Relaxed structures: Sr2MnO4

The outermost plane of Sr on both faces of a (001) film of Sr2MnO4 was replaced by Ca, Ba or Pb. The film has 14 atoms in its cell. They relaxed, at the in-plane lattice that an earlier step gave it.

A (001) film of Sr2MnO4, about 12 Å thick, spin-polarized, not the ground state, relaxed in PBE (GPAW):
14
Lattice="3.8362 0 0 0 3.8362 0 0 0 23.1573" pbc="T T F"
O 1.918 1.918 6.483
Sr 0 0 6.65
O 1.918 0 8.417
O 0 1.918 8.417
Mn 1.918 1.918 8.413
Sr 0 0 10.25
O 1.918 1.918 10.39
O 0 0 12.767
Sr 1.918 1.918 12.907
Mn 0 0 14.744
O 1.918 0 14.74
O 0 1.918 14.74
Sr 1.918 1.918 16.507
O 0 0 16.675

A (001) film of Sr2MnO4, about 12 Å thick, with Ca for the outermost Sr, spin-polarized, relaxed in PBE (GPAW):
14
Lattice="3.8362 0 0 0 3.8362 0 0 0 23.1729" pbc="T T F"
O 1.918 1.918 6.516
Ca 0 0 6.823
O 1.918 0 8.392
O 0 1.918 8.392
Mn 1.918 1.918 8.396
Sr 0 0 10.27
O 1.918 1.918 10.398
O 0 0 12.775
Sr 1.918 1.918 12.903
Mn 0 0 14.777
O 1.918 0 14.781
O 0 1.918 14.781
Ca 1.918 1.918 16.35
O 0 0 16.657

A (001) film of Sr2MnO4, about 12 Å thick, with Ba for the outermost Sr, spin-polarized, relaxed in PBE (GPAW):
14
Lattice="3.8362 0 0 0 3.8362 0 0 0 23.1729" pbc="T T F"
Ba 0 0 6.471
O 1.918 1.918 6.484
O 1.918 0 8.446
O 0 1.918 8.446
Mn 1.918 1.918 8.441
Sr 0 0 10.248
O 1.918 1.918 10.4
O 0 0 12.773
Sr 1.918 1.918 12.925
Mn 0 0 14.732
O 1.918 0 14.727
O 0 1.918 14.727
O 0 0 16.689
Ba 1.918 1.918 16.702

A (001) film of Sr2MnO4, about 12 Å thick, with Pb for the outermost Sr, spin-polarized, relaxed in PBE (GPAW):
14
Lattice="3.8362 0 0 0 3.8362 0 0 0 23.1729" pbc="T T F"
O 1.918 1.918 6.546
Pb 0 0 6.57
O 1.918 0 8.406
O 0 1.918 8.406
Mn 1.918 1.918 8.427
Sr 0 0 10.254
O 1.918 1.918 10.408
O 0 0 12.765
Sr 1.918 1.918 12.918
Mn 0 0 14.746
O 1.918 0 14.767
O 0 1.918 14.767
O 0 0 16.626
Pb 1.918 1.918 16.603
